Zn5S4Se (R3m)

This crystal was modelled from Cd5S4Se (R3m; itself made from CdS by substitution) by replacing Cd by Zn.

Method
PBE: plane-wave DFT, gave the structure
PBE0+D3(BJ): hybrid DFT, at the PBE geometry
MACE-MPA-0: machine-learned potential, relaxed for itself

Computing times, on virtual CPUs of a shared Intel Xeon (Granite Rapids) server
Method | k-points | One run
PBE | 7×7×7 | 2.6 min on 1 CPU
r2SCAN+D4 | 7×7×7 | 98 s on 1 CPU
PBE0+D3(BJ) | 4×4×4 | 3.8 min on 2 CPUs
MACE-MPA-0 | n/a | 1.1 s on 1 CPU
One run is the wall time to compute the 10-atom cell from scratch, at fixed geometry with those k-points, plus any analysis of its bands, orbitals and charges, which differs between methods.

The formation energy's elemental references include the S8 molecule.

Structure
data_Zn5S4Se
_symmetry_space_group_name_H-M 'R3m'
_symmetry_Int_Tables_number 160
_cell_length_a 3.89
_cell_length_b 3.89
_cell_length_c 47.667
_cell_angle_alpha 90
_cell_angle_beta 90
_cell_angle_gamma 120
loop_
_atom_site_label
_atom_site_fract_x
_atom_site_fract_y
_atom_site_fract_z
S1 0 0 0.9505
S2 0 0 0.5516
S3 0 0 0.7482
S4 0 0 0.3494
Se1 0 0 0.1504
Zn1 0 0 0
Zn2 0 0 0.6011
Zn3 0 0 0.2023
Zn4 0 0 0.7975
Zn5 0 0 0.3989

Properties
Property | Method and value
Band gap (eV) | PBE gives 1.47, PBE0+D3(BJ) gives 3.26
Formation energy (eV/atom) | PBE gives −0.791, MACE-MPA-0 gives −0.790
Volume per atom (Å³) | PBE gives 20.82, MACE-MPA-0 gives 20.88
Bulk modulus (GPa) | MACE-MPA-0 gives 67
Harmonic-mean electron mass (m_e) | PBE gives 0.152

In PBE the gap is direct; the valence edge is mainly Se p; the conduction edge is mainly Zn s and S s. r2SCAN+D4 in a DFT program disagrees on the formation energy, giving −0.993 eV/atom.

Experiment
A sample of this composition has been made, with a cell that fits F-43m (Popa, 2018).

Stability
At 0 K, MACE-MPA-0 finds no imaginary vibration at the zone centre.